Monoclinic ZrPtGeSi from first principles

This crystal was derived from ZrNiGeSi (Pm; itself made from NiSi by substitution) by replacing Ni by Pt.

The geometry is from PBEsol (VASP, 500 eV cutoff) under symmetry constraints.

Computing times, on virtual CPUs of a shared server
Method | k-points | One run
PBEsol (VASP) | 6×12×5 | not given
r2SCAN (GPAW) | 6×12×5 | 8 min on 8 CPUs
One run is the wall time to compute the 8-atom cell from scratch, at fixed geometry with those k-points, plus any analysis of its bands, orbitals and charges, which differs between methods.

The density of states is a broadened average over interpolated bands, and can be 20% or more from the value at the Fermi level itself.

{"space_group": "Pm (No. 6)", "abc_angstrom": [6.294, 3.123, 6.883], "angles": [90, 90.29, 90], "sites": [["Si", "1a", 0.1795, 0, 0.4194], ["Si", "1b", 0.3268, 0.5, 0.9846], ["Pt", "1b", 0.4776, 0.5, 0.3225], ["Pt", "1b", 0.0071, 0.5, 0.1827], ["Ge", "1b", 0.822, 0.5, 0.5165], ["Ge", "1a", 0.6812, 0, 0.0746], ["Zr", "1a", 0.4951, 0, 0.6936], ["Zr", "1a", 0.0106, 0, 0.806]]}

Property | PBEsol
Formation energy (eV/atom) | −0.606
Volume per atom (Å³) | 16.91
Density of states at E_F (states/eV per atom) | 0.51

It has no band gap in PBEsol, and the states at the Fermi level are mainly Zr d and Pt d. The machine-learned potential SevenNet-0 has no result, as it relaxes the parent to another structure.